Relaxed structures: LaFeO3

The amount of Ca in LaFeO3 was varied, by putting it in place of one La atom in cells of 40 and 20 atoms. In each cell the atoms and the lattice relaxed.

LaFeO3 (R-3c), spin-polarized, relaxed in PBEsol (doubtful):
{"group": "R-3c", "cell": {"a": 5.428, "c": 13.088}, "sites": [["Fe", "6b", 0, 0, 0], ["La", "6a", 0, 0, 0.25], ["O", "18e", 0, 0.4538, 0.25]]}

LaFeO3 (R-3c), spin-polarized, relaxed in r2SCAN+rVV10:
{"group": "R-3c", "cell": {"a": 5.59, "c": 13.373}, "sites": [["Fe", "6b", 0, 0, 0], ["La", "6a", 0, 0, 0.25], ["O", "18e", 0, 0.4293, 0.25]]}

LaFeO3 (R-3c), spin-polarized, relaxed in HSE06:
{"group": "R-3c", "cell": {"a": 5.601, "c": 13.433}, "sites": [["Fe", "6b", 0, 0, 0], ["La", "6a", 0, 0, 0.25], ["O", "18e", 0, 0.4254, 0.25]]}

Ca substituting for La in LaFeO3 (R-3c), 12.5% Ca, spin-polarized, relaxed in r2SCAN:
{"group": "R32", "cell": {"a": 11.142, "c": 13.384}, "sites": [["Ca", "3b", 0, 0, 0.5], ["Fe", "6c", 0, 0, 0.251], ["Fe", "18f", 0.0031, 0.502, 0.2494], ["La", "3a", 0, 0, 0], ["La", "9d", 0, 0.4993, 0], ["La", "9e", 0, 0.5001, 0.5], ["O", "9d", 0, 0.2169, 0], ["O", "9d", 0, 0.7158, 0], ["O", "9e", 0, 0.2847, 0.5], ["O", "9e", 0, 0.7864, 0.5], ["O", "18f", 0.0504, 0.8833, 0.1659], ["O", "18f", 0.0507, 0.1689, 0.6698]]}

Ca substituting for La in LaFeO3 (R-3c), 12.5% Ca, spin-polarized, relaxed in PBEsol (doubtful):
{"group": "R32", "cell": {"a": 10.818, "c": 13.065}, "sites": [["Ca", "3b", 0, 0, 0.5], ["Fe", "6c", 0, 0, 0.2514], ["Fe", "18f", 0.0026, 0.5015, 0.2494], ["La", "3a", 0, 0, 0], ["La", "9d", 0, 0.4995, 0], ["La", "9e", 0, 0.5006, 0.5], ["O", "9d", 0, 0.2276, 0], ["O", "9d", 0, 0.7273, 0], ["O", "9e", 0, 0.2744, 0.5], ["O", "9e", 0, 0.7745, 0.5], ["O", "18f", 0.0613, 0.8944, 0.1662], ["O", "18f", 0.0617, 0.168, 0.6683]]}

Ca substituting for La in LaFeO3 (R-3c), 12.5% Ca, spin-polarized, relaxed in r2SCAN+rVV10:
{"group": "R32", "cell": {"a": 11.101, "c": 13.324}, "sites": [["Ca", "3b", 0, 0, 0.5], ["Fe", "6c", 0, 0, 0.2511], ["Fe", "18f", 0.0031, 0.5018, 0.2494], ["La", "3a", 0, 0, 0], ["La", "9d", 0, 0.4994, 0], ["La", "9e", 0, 0.5002, 0.5], ["O", "9d", 0, 0.2178, 0], ["O", "9d", 0, 0.7168, 0], ["O", "9e", 0, 0.2841, 0.5], ["O", "9e", 0, 0.7856, 0.5], ["O", "18f", 0.0513, 0.8843, 0.166], ["O", "18f", 0.0515, 0.1688, 0.6696]]}

Ca substituting for La in LaFeO3 (R-3c), 12.5% Ca, spin-polarized, relaxed in HSE06:
{"group": "R32", "cell": {"a": 11.134, "c": 13.384}, "sites": [["Ca", "3b", 0, 0, 0.5], ["Fe", "6c", 0, 0, 0.2507], ["Fe", "18f", 0.0032, 0.5021, 0.2495], ["La", "3a", 0, 0, 0], ["La", "9d", 0, 0.4991, 0], ["La", "9e", 0, 0.5, 0.5], ["O", "9d", 0, 0.2157, 0], ["O", "9d", 0, 0.7141, 0], ["O", "9e", 0, 0.2856, 0.5], ["O", "9e", 0, 0.7874, 0.5], ["O", "18f", 0.0489, 0.8819, 0.1654], ["O", "18f", 0.0495, 0.1694, 0.6706]]}

Ca substituting for La in LaFeO3 (R-3c), 25% Ca, spin-polarized, relaxed in r2SCAN:
{"group": "R32", "cell": {"a": 5.527, "c": 26.638}, "sites": [["Ca", "3b", 0, 0, 0.5], ["Fe", "6c", 0, 0, 0.126], ["Fe", "6c", 0, 0, 0.3759], ["La", "3a", 0, 0, 0], ["La", "6c", 0, 0, 0.2479], ["O", "9d", 0, 0.5594, 0], ["O", "9e", 0, 0.5712, 0.5], ["O", "18f", 0.0036, 0.4401, 0.7492]]}

Ca substituting for La in LaFeO3 (R-3c), 25% Ca, spin-polarized, relaxed in PBEsol (doubtful):
{"group": "R32", "cell": {"a": 5.384, "c": 26.071}, "sites": [["Ca", "3b", 0, 0, 0.5], ["Fe", "6c", 0, 0, 0.1256], ["Fe", "6c", 0, 0, 0.3755], ["La", "3a", 0, 0, 0], ["La", "6c", 0, 0, 0.2474], ["O", "9d", 0, 0.5404, 0], ["O", "9e", 0, 0.555, 0.5], ["O", "18f", 0.0029, 0.4587, 0.7496]]}

Ca substituting for La in LaFeO3 (R-3c), 25% Ca, spin-polarized, relaxed in r2SCAN+rVV10:
{"group": "R32", "cell": {"a": 5.5, "c": 26.501}, "sites": [["Ca", "3a", 0, 0, 0], ["Fe", "6c", 0, 0, 0.1241], ["Fe", "6c", 0, 0, 0.374], ["La", "3b", 0, 0, 0.5], ["La", "6c", 0, 0, 0.2522], ["O", "9d", 0, 0.5684, 0], ["O", "9e", 0, 0.5561, 0.5], ["O", "18f", 0.0034, 0.4434, 0.2494]]}

Ca substituting for La in LaFeO3 (R-3c), 25% Ca, spin-polarized, relaxed in HSE06:
{"group": "R32", "cell": {"a": 5.532, "c": 26.665}, "sites": [["Ca", "3b", 0, 0, 0.5], ["Fe", "6c", 0, 0, 0.126], ["Fe", "6c", 0, 0, 0.3758], ["La", "3a", 0, 0, 0], ["La", "6c", 0, 0, 0.248], ["O", "9d", 0, 0.5634, 0], ["O", "9e", 0, 0.5736, 0.5], ["O", "18f", 0.0044, 0.4363, 0.7489]]}
